Relaxed structures: TaH2

Films of TaH2 with (111) faces were cut to different thicknesses. Each has the bulk's composition, and bare surfaces. The in-plane lattice was held at the bulk's, and all atoms relaxed.

TaH2 (Fm-3m), relaxed in r2SCAN (our DFT code):
{"group": "Fm-3m", "cell": {"a": 4.511}, "sites": [["H", "8c", 0.25, 0.25, 0.25], ["Ta", "4a", 0, 0, 0]]}

TaH2 (Fm-3m), relaxed in LDA (our DFT code):
{"group": "Fm-3m", "cell": {"a": 4.468}, "sites": [["H", "8c", 0.25, 0.25, 0.25], ["Ta", "4a", 0, 0, 0]]}

TaH2 (Fm-3m), relaxed in r2SCAN+SOC (our DFT code):
{"group": "Fm-3m", "cell": {"a": 4.509}, "sites": [["H", "8c", 0.25, 0.25, 0.25], ["Ta", "4a", 0, 0, 0]]}

TaH2 (Fm-3m), relaxed in TM (VASP):
{"group": "Fm-3m", "cell": {"a": 4.507}, "sites": [["H", "8c", 0.25, 0.25, 0.25], ["Ta", "4a", 0, 0, 0]]}

The (111) surface of TaH2 (Fm-3m), 5.2 Å film, relaxed in r2SCAN (our DFT code):
6
Lattice="3.19 0 0 -1.595 2.7626 0 0 0 16.8922" pbc="T T F"
H 0 0 6.363
Ta 0 1.842 7.173
H 1.595 0.921 7.809
H 0 1.842 9.083
Ta 1.595 0.921 9.72
H 0 0 10.529

The (111) surface of TaH2 (Fm-3m), 5.2 Å film, relaxed in PBEsol (Quantum ESPRESSO):
6
Lattice="3.1763 0 0 -1.5882 2.7508 0 0 0 16.8922" pbc="T T F"
H 0 0 6.353
Ta 0 1.834 7.178
H 1.588 0.917 7.801
H 0 1.834 9.091
Ta 1.588 0.917 9.714
H 0 0 10.539

The (111) surface of TaH2 (Fm-3m), 5.2 Å film, relaxed in LDA (our DFT code):
6
Lattice="3.1593 0 0 -1.5796 2.736 0 0 0 16.8922" pbc="T T F"
H 0 0 6.373
Ta 0 1.824 7.188
H 1.58 0.912 7.801
H 0 1.824 9.091
Ta 1.58 0.912 9.704
H 0 0 10.519

The (111) surface of TaH2 (Fm-3m), 5.2 Å film, relaxed in r2SCAN+SOC (our DFT code):
6
Lattice="3.1886 0 0 -1.5943 2.7614 0 0 0 16.8922" pbc="T T F"
H 0 0 6.358
Ta 0 1.841 7.174
H 1.594 0.92 7.811
H 0 1.841 9.081
Ta 1.594 0.92 9.718
H 0 0 10.534

The (111) surface of TaH2 (Fm-3m), 5.2 Å film, relaxed in TM (VASP):
6
Lattice="3.1861 0 0 -1.5931 2.7593 0 0 0 16.8922" pbc="T T F"
H 0 0 6.329
Ta 0 1.84 7.171
H 1.593 0.92 7.803
H 0 1.84 9.09
Ta 1.593 0.92 9.721
H 0 0 10.563

The (111) surface of TaH2 (Fm-3m), 10.4 Å film, relaxed in r2SCAN (our DFT code):
12
Lattice="3.19 0 0 -1.595 2.7626 0 0 0 22.0818" pbc="T T F"
H 0 0 6.376
Ta 0 1.842 7.195
H 1.595 0.921 7.768
H 0 1.842 9.066
Ta 1.595 0.921 9.728
H 0 0 10.384
H 1.595 0.921 11.698
Ta 0 0 12.354
H 0 1.842 13.016
H 0 0 14.314
Ta 0 1.842 14.887
H 1.595 0.921 15.705

The (111) surface of TaH2 (Fm-3m), 10.4 Å film, relaxed in PBEsol (Quantum ESPRESSO):
12
Lattice="3.1763 0 0 -1.5882 2.7508 0 0 0 22.0818" pbc="T T F"
H 0 0 6.368
Ta 0 1.834 7.201
H 1.588 0.917 7.772
H 0 1.834 9.073
Ta 1.588 0.917 9.735
H 0 0 10.389
H 1.588 0.917 11.693
Ta 0 0 12.347
H 0 1.834 13.009
H 0 0 14.31
Ta 0 1.834 14.881
H 1.588 0.917 15.713

The (111) surface of TaH2 (Fm-3m), 10.4 Å film, relaxed in LDA (our DFT code):
12
Lattice="3.1593 0 0 -1.5796 2.736 0 0 0 22.0818" pbc="T T F"
H 0 0 6.403
Ta 0 1.824 7.226
H 1.58 0.912 7.791
H 0 1.824 9.089
Ta 1.58 0.912 9.745
H 0 0 10.392
H 1.58 0.912 11.69
Ta 0 0 12.337
H 0 1.824 12.993
H 0 0 14.291
Ta 0 1.824 14.856
H 1.58 0.912 15.679

The (111) surface of TaH2 (Fm-3m), 10.4 Å film, relaxed in r2SCAN+SOC (our DFT code):
12
Lattice="3.1886 0 0 -1.5943 2.7614 0 0 0 22.0818" pbc="T T F"
H 0 0 6.373
Ta 0 1.841 7.196
H 1.594 0.92 7.769
H 0 1.841 9.067
Ta 1.594 0.92 9.729
H 0 0 10.384
H 1.594 0.92 11.698
Ta 0 0 12.353
H 0 1.841 13.015
H 0 0 14.313
Ta 0 1.841 14.886
H 1.594 0.92 15.708

The (111) surface of TaH2 (Fm-3m), 10.4 Å film, relaxed in TM (VASP):
12
Lattice="3.1861 0 0 -1.5931 2.7593 0 0 0 22.0818" pbc="T T F"
H 0 0 6.332
Ta 0 1.84 7.184
H 1.593 0.92 7.762
H 0 1.84 9.06
Ta 1.593 0.92 9.728
H 0 0 10.387
H 1.593 0.92 11.694
Ta 0 0 12.354
H 0 1.84 13.021
H 0 0 14.32
Ta 0 1.84 14.898
H 1.593 0.92 15.75

The (111) surface of TaH2 (Fm-3m), 15.6 Å film, relaxed in r2SCAN (our DFT code):
18
Lattice="3.19 0 0 -1.595 2.7626 0 0 0 27.2714" pbc="T T F"
H 0 0 6.372
Ta 0 1.842 7.189
H 1.595 0.921 7.749
H 0 1.842 9.059
Ta 1.595 0.921 9.716
H 0 0 10.355
H 1.595 0.921 11.665
Ta 0 0 12.321
H 0 1.842 12.986
H 0 0 14.285
Ta 0 1.842 14.95
H 1.595 0.921 15.606
H 0 1.842 16.917
Ta 1.595 0.921 17.556
H 0 0 18.212
H 1.595 0.921 19.522
Ta 0 0 20.082
H 0 1.842 20.899

The (111) surface of TaH2 (Fm-3m), 15.6 Å film, relaxed in PBEsol (Quantum ESPRESSO):
18
Lattice="3.1763 0 0 -1.5882 2.7508 0 0 0 27.2714" pbc="T T F"
H 0 0 6.379
Ta 0 1.834 7.209
H 1.588 0.917 7.767
H 0 1.834 9.078
Ta 1.588 0.917 9.733
H 0 0 10.372
H 1.588 0.917 11.676
Ta 0 0 12.329
H 0 1.834 12.988
H 0 0 14.284
Ta 0 1.834 14.943
H 1.588 0.917 15.596
H 0 1.834 16.899
Ta 1.588 0.917 17.539
H 0 0 18.193
H 1.588 0.917 19.504
Ta 0 0 20.062
H 0 1.834 20.892

The (111) surface of TaH2 (Fm-3m), 15.6 Å film, relaxed in LDA (our DFT code):
18
Lattice="3.1593 0 0 -1.5796 2.736 0 0 0 27.2714" pbc="T T F"
H 0 0 6.428
Ta 0 1.824 7.249
H 1.58 0.912 7.802
H 0 1.824 9.109
Ta 1.58 0.912 9.758
H 0 0 10.392
H 1.58 0.912 11.689
Ta 0 0 12.337
H 0 1.824 12.991
H 0 0 14.28
Ta 0 1.824 14.935
H 1.58 0.912 15.582
H 0 1.824 16.879
Ta 1.58 0.912 17.514
H 0 0 18.162
H 1.58 0.912 19.469
Ta 0 0 20.022
H 0 1.824 20.843

The (111) surface of TaH2 (Fm-3m), 15.6 Å film, relaxed in r2SCAN+SOC (our DFT code):
18
Lattice="3.1886 0 0 -1.5943 2.7614 0 0 0 27.2714" pbc="T T F"
H 0 0 6.369
Ta 0 1.841 7.191
H 1.594 0.92 7.751
H 0 1.841 9.061
Ta 1.594 0.92 9.718
H 0 0 10.357
H 1.594 0.92 11.667
Ta 0 0 12.322
H 0 1.841 12.987
H 0 0 14.284
Ta 0 1.841 14.949
H 1.594 0.92 15.605
H 0 1.841 16.915
Ta 1.594 0.92 17.553
H 0 0 18.211
H 1.594 0.92 19.521
Ta 0 0 20.081
H 0 1.841 20.902

The (111) surface of TaH2 (Fm-3m), 15.6 Å film, relaxed in TM (VASP):
18
Lattice="3.1861 0 0 -1.5931 2.7593 0 0 0 27.2714" pbc="T T F"
H 0 0 6.344
Ta 0 1.84 7.188
H 1.593 0.92 7.753
H 0 1.84 9.061
Ta 1.593 0.92 9.717
H 0 0 10.362
H 1.593 0.92 11.669
Ta 0 0 12.326
H 0 1.84 12.988
H 0 0 14.283
Ta 0 1.84 14.945
H 1.593 0.92 15.603
H 0 1.84 16.91
Ta 1.593 0.92 17.554
H 0 0 18.21
H 1.593 0.92 19.518
Ta 0 0 20.084
H 0 1.84 20.927

The (111) surface of TaH2 (Fm-3m), 20.8 Å film, relaxed in r2SCAN (our DFT code):
24
Lattice="3.19 0 0 -1.595 2.7626 0 0 0 32.461" pbc="T T F"
H 0 0 6.36
Ta 0 1.842 7.176
H 1.595 0.921 7.733
H 0 1.842 9.045
Ta 1.595 0.921 9.699
H 0 0 10.339
H 1.595 0.921 11.647
Ta 0 0 12.305
H 0 1.842 12.971
H 0 0 14.273
Ta 0 1.842 14.948
H 1.595 0.921 15.576
H 0 1.842 16.885
Ta 1.595 0.921 17.513
H 0 0 18.188
H 1.595 0.921 19.49
Ta 0 0 20.156
H 0 1.842 20.814
H 0 0 22.122
Ta 0 1.842 22.762
H 1.595 0.921 23.416
H 0 1.842 24.728
Ta 1.595 0.921 25.285
H 0 0 26.101

The (111) surface of TaH2 (Fm-3m), 20.8 Å film, relaxed in PBEsol (Quantum ESPRESSO):
24
Lattice="3.1763 0 0 -1.5882 2.7508 0 0 0 32.461" pbc="T T F"
H 0 0 6.38
Ta 0 1.834 7.209
H 1.588 0.917 7.765
H 0 1.834 9.077
Ta 1.588 0.917 9.73
H 0 0 10.369
H 1.588 0.917 11.67
Ta 0 0 12.326
H 0 1.834 12.984
H 0 0 14.281
Ta 0 1.834 14.948
H 1.588 0.917 15.579
H 0 1.834 16.881
Ta 1.588 0.917 17.513
H 0 0 18.18
H 1.588 0.917 19.477
Ta 0 0 20.135
H 0 1.834 20.791
H 0 0 22.092
Ta 0 1.834 22.731
H 1.588 0.917 23.384
H 0 1.834 24.696
Ta 1.588 0.917 25.252
H 0 0 26.081

The (111) surface of TaH2 (Fm-3m), 20.8 Å film, relaxed in LDA (our DFT code):
24
Lattice="3.1593 0 0 -1.5796 2.736 0 0 0 32.461" pbc="T T F"
H 0 0 6.446
Ta 0 1.824 7.266
H 1.58 0.912 7.816
H 0 1.824 9.123
Ta 1.58 0.912 9.77
H 0 0 10.405
H 1.58 0.912 11.699
Ta 0 0 12.35
H 0 1.824 13.003
H 0 0 14.293
Ta 0 1.824 14.954
H 1.58 0.912 15.583
H 0 1.824 16.878
Ta 1.58 0.912 17.507
H 0 0 18.168
H 1.58 0.912 19.458
Ta 0 0 20.111
H 0 1.824 20.762
H 0 0 22.056
Ta 0 1.824 22.691
H 1.58 0.912 23.338
H 0 1.824 24.645
Ta 1.58 0.912 25.195
H 0 0 26.015

The (111) surface of TaH2 (Fm-3m), 20.8 Å film, relaxed in r2SCAN+SOC (our DFT code):
24
Lattice="3.1886 0 0 -1.5943 2.7614 0 0 0 32.461" pbc="T T F"
H 0 0 6.361
Ta 0 1.841 7.181
H 1.594 0.92 7.739
H 0 1.841 9.049
Ta 1.594 0.92 9.704
H 0 0 10.344
H 1.594 0.92 11.651
Ta 0 0 12.308
H 0 1.841 12.973
H 0 0 14.274
Ta 0 1.841 14.948
H 1.594 0.92 15.577
H 0 1.841 16.884
Ta 1.594 0.92 17.513
H 0 0 18.187
H 1.594 0.92 19.488
Ta 0 0 20.153
H 0 1.841 20.81
H 0 0 22.117
Ta 0 1.841 22.757
H 1.594 0.92 23.412
H 0 1.841 24.722
Ta 1.594 0.92 25.28
H 0 0 26.1
